Computed properties of Pt3Sn4 (R-3m)

The starting structure is a calculated one from the Alexandria database (agm002243640).

How was it computed?
The geometry is from r2SCAN (our DFT code, 500 eV cutoff) under symmetry constraints. Values from PBEsol (our DFT code), the machine-learned potential MACE-MPA-0 and the hybrid HSE06 (our DFT code) follow a separate relaxation.

Computing times, on virtual CPUs of a shared AMD EPYC server
Method | k-points | One run
r2SCAN (our DFT code) | 10×10×10 | 88 s on 1 CPU
r2SCAN (VASP) | 10×10×10 | not given
PBEsol (our DFT code) | 10×10×10 | 67 s on 1 CPU
SCAN (VASP) | 10×10×10 | not given
HSE06 (our DFT code) | 10×10×10 | 53 s on 16 CPUs
MACE-MPA-0 | n/a | under 1 s on 1 CPU
One run is the wall time to compute the 7-atom cell from scratch, at fixed geometry with those k-points, plus any analysis of its bands, orbitals and charges, which differs between methods.

HSE06 tends to make a metal's bands too wide and its moments too large, so a GGA is often nearer to measurement. The density of states is a broadened average over interpolated bands, and can be 20% or more from the value at the Fermi level itself.

Where are the atoms?
The crystal is trigonal (R-3m). Its primitive cell in POSCAR format:
Pt3Sn4
1.0
-4.2973 0 0
2.1487 -3.7216 0
0 -2.481 9.305
Sn Pt
4 3
Direct
0.8001 0.6002 0.5997
0.1999 0.3998 0.4003
0.6205 0.2411 0.1384
0.3795 0.7589 0.8616
0 0 0
0.9015 0.803 0.2955
0.0985 0.197 0.7045

What does the calculation predict?
Formation energy (eV/atom): r2SCAN gives −0.527, PBEsol gives −0.540, MACE-MPA-0 gives −0.519, HSE06 gives −0.621
Bulk modulus (GPa): PBEsol gives 126, MACE-MPA-0 gives 102
Density of states within 0.4 eV of E_F (states/eV per atom): r2SCAN gives 0.31, PBEsol gives 0.33, HSE06 gives 0.26
Shear modulus (GPa): PBEsol gives 39, MACE-MPA-0 gives 28

What is known of its stability?
At 0 K, PBEsol finds no imaginary vibration at the zone centre.